Relaxed structures: Li2SiTe3

Superlattices of Li2SiTe3 and Li2GeTe3 were built with (001) interfaces. Each has n planes of Si and then n of Ge, and n was varied. Indices refer to the conventional cell of the ordered crystal (Imm2). Each stands free: its atoms and lattice relaxed, so the two kinds of layer share one in-plane lattice. The two pure crystals are given unstrained, in the same structure.

Li2SiTe3 (Imm2), relaxed in TPSS (VASP):
{"group": "Imm2", "cell": {"a": 4.216, "b": 13.095, "c": 6.486}, "sites": [["Li", "4d", 0, 0.3359, 0.9992], ["Si", "2a", 0, 0, 0.9626], ["Te", "2b", 0, 0.5, 0.7138], ["Te", "4d", 0, 0.1608, 0.7619]]}

Li4SiGeTe6 (Pmm2), 1 + 1 superlattice, relaxed in PBEsol (GPAW):
{"group": "Pmm2", "cell": {"a": 4.209, "b": 12.981, "c": 6.411}, "sites": [["Ge", "1a", 0, 0, 0.9645], ["Li", "2g", 0, 0.3379, 0.9998], ["Li", "2h", 0.5, 0.1656, 0.4986], ["Si", "1d", 0.5, 0.5, 0.4635], ["Te", "1b", 0, 0.5, 0.7135], ["Te", "1c", 0.5, 0, 0.2258], ["Te", "2g", 0, 0.1663, 0.7564], ["Te", "2h", 0.5, 0.339, 0.2601]]}

Li4SiGeTe6 (Pmm2), 1 + 1 superlattice, relaxed in r2SCAN (our DFT code):
{"group": "Pmm2", "cell": {"a": 4.244, "b": 13.139, "c": 6.452}, "sites": [["Ge", "1a", 0, 0, 0.9641], ["Li", "2g", 0, 0.3364, 0.0001], ["Li", "2h", 0.5, 0.167, 0.499], ["Si", "1d", 0.5, 0.5, 0.4627], ["Te", "1b", 0, 0.5, 0.7123], ["Te", "1c", 0.5, 0, 0.2244], ["Te", "2g", 0, 0.1644, 0.7571], ["Te", "2h", 0.5, 0.341, 0.2606]]}

Li4SiGeTe6 (Pmm2), 1 + 1 superlattice, relaxed in TPSS (VASP):
{"group": "Pmm2", "cell": {"a": 4.271, "b": 13.172, "c": 6.473}, "sites": [["Ge", "1a", 0, 0, 0.9637], ["Li", "2g", 0, 0.3373, 0.0008], ["Li", "2h", 0.5, 0.1666, 0.4995], ["Si", "1d", 0.5, 0.5, 0.4625], ["Te", "1b", 0, 0.5, 0.7121], ["Te", "1c", 0.5, 0, 0.2258], ["Te", "2g", 0, 0.1658, 0.7561], ["Te", "2h", 0.5, 0.3404, 0.2602]]}

Li4SiGeTe6 (Pmm2), 2 + 2 superlattice, relaxed in HSE06 (our DFT code):
{"group": "Pmm2", "cell": {"a": 4.228, "b": 13.107, "c": 12.883}, "sites": [["Ge", "1a", 0, 0, 0.982], ["Ge", "1d", 0.5, 0.5, 0.7311], ["Li", "2g", 0, 0.3347, 0.0017], ["Li", "2g", 0, 0.3349, 0.4984], ["Li", "2h", 0.5, 0.1642, 0.7491], ["Li", "2h", 0.5, 0.1663, 0.2511], ["Si", "1a", 0, 0, 0.4814], ["Si", "1d", 0.5, 0.5, 0.2322], ["Te", "1b", 0, 0.5, 0.3561], ["Te", "1b", 0, 0.5, 0.8607], ["Te", "1c", 0.5, 0, 0.1116], ["Te", "1c", 0.5, 0, 0.6052], ["Te", "2g", 0, 0.1594, 0.3808], ["Te", "2g", 0, 0.1643, 0.8782], ["Te", "2h", 0.5, 0.3358, 0.6272], ["Te", "2h", 0.5, 0.3405, 0.1317]]}

Li4SiGeTe6 (Pmm2), 2 + 2 superlattice, relaxed in PBEsol (GPAW):
{"group": "Pmm2", "cell": {"a": 4.217, "b": 12.97, "c": 12.814}, "sites": [["Ge", "1a", 0, 0, 0.9827], ["Ge", "1d", 0.5, 0.5, 0.732], ["Li", "2g", 0, 0.336, 0.0011], ["Li", "2g", 0, 0.3367, 0.4983], ["Li", "2h", 0.5, 0.1626, 0.7488], ["Li", "2h", 0.5, 0.1648, 0.2506], ["Si", "1a", 0, 0, 0.4816], ["Si", "1d", 0.5, 0.5, 0.2325], ["Te", "1b", 0, 0.5, 0.3573], ["Te", "1b", 0, 0.5, 0.8619], ["Te", "1c", 0.5, 0, 0.1129], ["Te", "1c", 0.5, 0, 0.6064], ["Te", "2g", 0, 0.1615, 0.3804], ["Te", "2g", 0, 0.166, 0.8776], ["Te", "2h", 0.5, 0.3339, 0.6269], ["Te", "2h", 0.5, 0.3386, 0.1311]]}

Li4SiGeTe6 (Pmm2), 2 + 2 superlattice, relaxed in r2SCAN (our DFT code):
{"group": "Pmm2", "cell": {"a": 4.249, "b": 13.139, "c": 12.89}, "sites": [["Ge", "1a", 0, 0, 0.9821], ["Ge", "1d", 0.5, 0.5, 0.7313], ["Li", "2g", 0, 0.3344, 0.0014], ["Li", "2g", 0, 0.335, 0.4983], ["Li", "2h", 0.5, 0.1642, 0.7489], ["Li", "2h", 0.5, 0.1664, 0.2508], ["Si", "1a", 0, 0, 0.4814], ["Si", "1d", 0.5, 0.5, 0.2321], ["Te", "1b", 0, 0.5, 0.3568], ["Te", "1b", 0, 0.5, 0.8615], ["Te", "1c", 0.5, 0, 0.1123], ["Te", "1c", 0.5, 0, 0.6061], ["Te", "2g", 0, 0.1593, 0.3807], ["Te", "2g", 0, 0.164, 0.878], ["Te", "2h", 0.5, 0.336, 0.6272], ["Te", "2h", 0.5, 0.3406, 0.1315]]}

Li2GeTe3 (Imm2), relaxed in HSE06 (our DFT code):
{"group": "Imm2", "cell": {"a": 4.272, "b": 13.159, "c": 6.442}, "sites": [["Ge", "2a", 0, 0, 0.0362], ["Li", "4d", 0, 0.3343, 0.999], ["Te", "2b", 0, 0.5, 0.2788], ["Te", "4d", 0, 0.1636, 0.2442]]}

Li2GeTe3 (Imm2), relaxed in PBEsol (GPAW):
{"group": "Imm2", "cell": {"a": 4.26, "b": 13.01, "c": 6.399}, "sites": [["Ge", "2a", 0, 0, 0.0354], ["Li", "4d", 0, 0.3358, 0.9995], ["Te", "2b", 0, 0.5, 0.2761], ["Te", "4d", 0, 0.1656, 0.2455]]}

Li2GeTe3 (Imm2), relaxed in TPSS (VASP):
{"group": "Imm2", "cell": {"a": 4.333, "b": 13.225, "c": 6.459}, "sites": [["Ge", "2a", 0, 0, 0.0361], ["Li", "4d", 0, 0.3348, 0.9986], ["Te", "2b", 0, 0.5, 0.2761], ["Te", "4d", 0, 0.1647, 0.2461]]}
